Relaxed structures: BaSr2NiO4

In BaSr2NiO4, a fraction x of the O atoms was replaced by S. Every composition used one cell of 16 atoms with 8 of these sites, and the atoms and the lattice relaxed.

BaSr2NiO4 (C2/c), spin-polarized, relaxed in PBEsol:
{"group": "C2/c", "cell": {"a": 11.485, "b": 7.549, "c": 6.709, "beta": 118.23}, "sites": [["Ba", "4e", 0, 0.1675, 0.25], ["Ni", "4e", 0, 0.2458, 0.75], ["O", "4d", 0.25, 0.25, 0.5], ["O", "4e", 0, 0.4842, 0.75], ["O", "8f", 0.1304, 0.1315, 0.9882], ["Sr", "8f", 0.2072, 0.4568, 0.1635]]}

BaSr2NiO4 (C2/c), spin-polarized, relaxed in r2SCAN50:
{"group": "C2/c", "cell": {"a": 11.396, "b": 7.647, "c": 6.714, "beta": 117.27}, "sites": [["Ba", "4e", 0, 0.169, 0.25], ["Ni", "4e", 0, 0.245, 0.75], ["O", "4d", 0.25, 0.25, 0.5], ["O", "4e", 0, 0.4847, 0.75], ["O", "8f", 0.1305, 0.1291, 0.9895], ["Sr", "8f", 0.2071, 0.4578, 0.1629]]}

Ba2Sr4Ni2SO7 (P-1), spin-polarized, relaxed in HSE06:
{"group": "P-1", "cell": {"a": 6.797, "b": 6.97, "c": 7.057, "alpha": 77.15, "beta": 67.93, "gamma": 72.9}, "sites": [["Ba", "2i", 0.1589, 0.727, 0.3771], ["Ni", "2i", 0.2586, 0.239, 0.1967], ["O", "1h", 0.5, 0.5, 0.5], ["O", "2i", 0.0212, 0.4718, 0.2366], ["O", "2i", 0.2838, 0.0569, 0.4263], ["O", "2i", 0.4794, 0.2877, 0.9552], ["S", "1a", 0, 0, 0], ["Sr", "2i", 0.27, 0.6171, 0.8686], ["Sr", "2i", 0.3535, 0.1822, 0.6941]]}

BaSr2NiS2O2 (P1), spin-polarized, relaxed in r2SCAN:
16
Lattice="4.075 2.4155 6.0817 -4.2658 2.979 5.9615 0.4023 -4.8213 5.7791" pbc="T T T"
O 0.878 -1.184 3.936
S -1.921 0.55 4.174
Ni 0.207 0.352 4.602
O 0.867 2.052 4.799
Sr 1.453 2.15 7.249
O -0.84 3.202 7.6
Sr -2.58 1.155 7.705
Ba 0.495 -2.495 7.786
S -0.042 0.25 8.957
Ba -0.929 3.029 10.312
Sr 2.786 -0.215 10.368
Sr -0.957 -1.494 11.011
S -3.747 -1.759 11.706
O 2.11 -0.203 12.705
Ni 0.436 0.074 13.349
S -0.893 1.814 13.371

BaSr2NiS3O (C2/c), spin-polarized, unstable to distortion according to a learned potential, relaxed in HSE06:
{"group": "C2/c", "cell": {"a": 12.988, "b": 9.209, "c": 7.577, "beta": 118.63}, "sites": [["Ba", "4e", 0, 0.1623, 0.25], ["Ni", "4e", 0, 0.2539, 0.75], ["O", "4d", 0.25, 0.25, 0.5], ["S", "4e", 0, 0.4883, 0.75], ["S", "8f", 0.1327, 0.12, 0.9899], ["Sr", "8f", 0.213, 0.4015, 0.2246]]}

BaSr2NiS4 (C2/c), spin-polarized, not the ground state, relaxed in r2SCAN:
{"group": "C2/c", "cell": {"a": 13.436, "b": 8.935, "c": 7.865, "beta": 117.33}, "sites": [["Ba", "4e", 0, 0.1533, 0.25], ["Ni", "4e", 0, 0.2478, 0.75], ["S", "4d", 0.25, 0.25, 0.5], ["S", "4e", 0, 0.4909, 0.75], ["S", "8f", 0.1299, 0.13, 0.992], ["Sr", "8f", 0.1992, 0.4524, 0.1516]]}

BaSr2NiS4 (C2/c), spin-polarized, not the ground state, relaxed in r2SCAN50:
{"group": "C2/c", "cell": {"a": 13.3, "b": 9.014, "c": 7.89, "beta": 116.39}, "sites": [["Ba", "4e", 0, 0.1537, 0.25], ["Ni", "4e", 0, 0.2472, 0.75], ["S", "4d", 0.25, 0.25, 0.5], ["S", "4e", 0, 0.4945, 0.75], ["S", "8f", 0.1316, 0.1281, 0.9972], ["Sr", "8f", 0.1999, 0.4526, 0.1528]]}

BaSr2NiS4 (C2/c), spin-polarized, not the ground state, relaxed in HSE06:
{"group": "C2/c", "cell": {"a": 13.392, "b": 8.965, "c": 7.888, "beta": 117.05}, "sites": [["Ba", "4e", 0, 0.1537, 0.25], ["Ni", "4e", 0, 0.2476, 0.75], ["S", "4d", 0.25, 0.25, 0.5], ["S", "4e", 0, 0.4922, 0.75], ["S", "8f", 0.1302, 0.1291, 0.994], ["Sr", "8f", 0.1998, 0.4524, 0.1523]]}
